Hexagonal ZnSiN2 from first principles

The starting structure is that of BN (P6_3/mmc), with B replaced by equal parts of Zn and Si in one ordered arrangement.

How was it computed?
Our DFT code relaxed the cell in PBE+D3(BJ), with our DFT code's soft PAW datasets, plane waves to 420 eV, Gaussian smearing of 0.1 eV. A copy was also relaxed with optB86b-vdW (VASP).

Computing times, on virtual CPUs of a shared Intel Xeon (Granite Rapids) server
Method | k-points | One run
PBE+D3(BJ) (our DFT code) | 15×15×7 | 29 s on 1 CPU
optB86b-vdW (VASP) | 15×15×7 | not given
r2SCAN (our DFT code) | 15×15×7 | 2.2 min on 1 CPU
One run is the wall time to compute the 4-atom cell from scratch, at fixed geometry with those k-points, plus any analysis of its bands, orbitals and charges, which differs between methods.

A machine-learned potential finds that this structure, once disturbed, distorts and gains at least 850 meV per atom. The density of states is a broadened average over interpolated bands, and can be 20% or more from the value at the Fermi level itself.

Where are the atoms?
data_ZnSiN2
_symmetry_space_group_name_H-M 'P-6m2'
_symmetry_Int_Tables_number 187
_cell_length_a 3.137
_cell_length_b 3.137
_cell_length_c 5.404
_cell_angle_alpha 90
_cell_angle_beta 90
_cell_angle_gamma 120
loop_
_atom_site_label
_atom_site_fract_x
_atom_site_fract_y
_atom_site_fract_z
N1 0.6667 0.3333 0
N2 0.3333 0.6667 0.5
Si1 0 0 0.5
Zn1 0 0 0

What does the calculation predict?
Formation energy (eV/atom): PBE+D3(BJ) gives 0.368, optB86b-vdW gives 0.275
Volume per atom (Å³): PBE+D3(BJ) gives 11.51, optB86b-vdW gives 11.69
Density of states at E_F (states/eV per atom): PBE+D3(BJ) gives 0.27, optB86b-vdW gives 0.27
Highest phonon at Γ (cm⁻¹): PBE+D3(BJ) gives 720

It has no band gap in PBE+D3(BJ). Local-orbital LDA in the program CP2K disagrees on the formation energy, giving 0.084 eV/atom.

What has been measured?
A sample of this composition has been made, with a cell that fits Pna21 (Häusler et al., 2017).

What is known of its stability?
At 0 K, PBE+D3(BJ) finds it unstable against strain. In PBE+D3(BJ) it is unstable against its elements.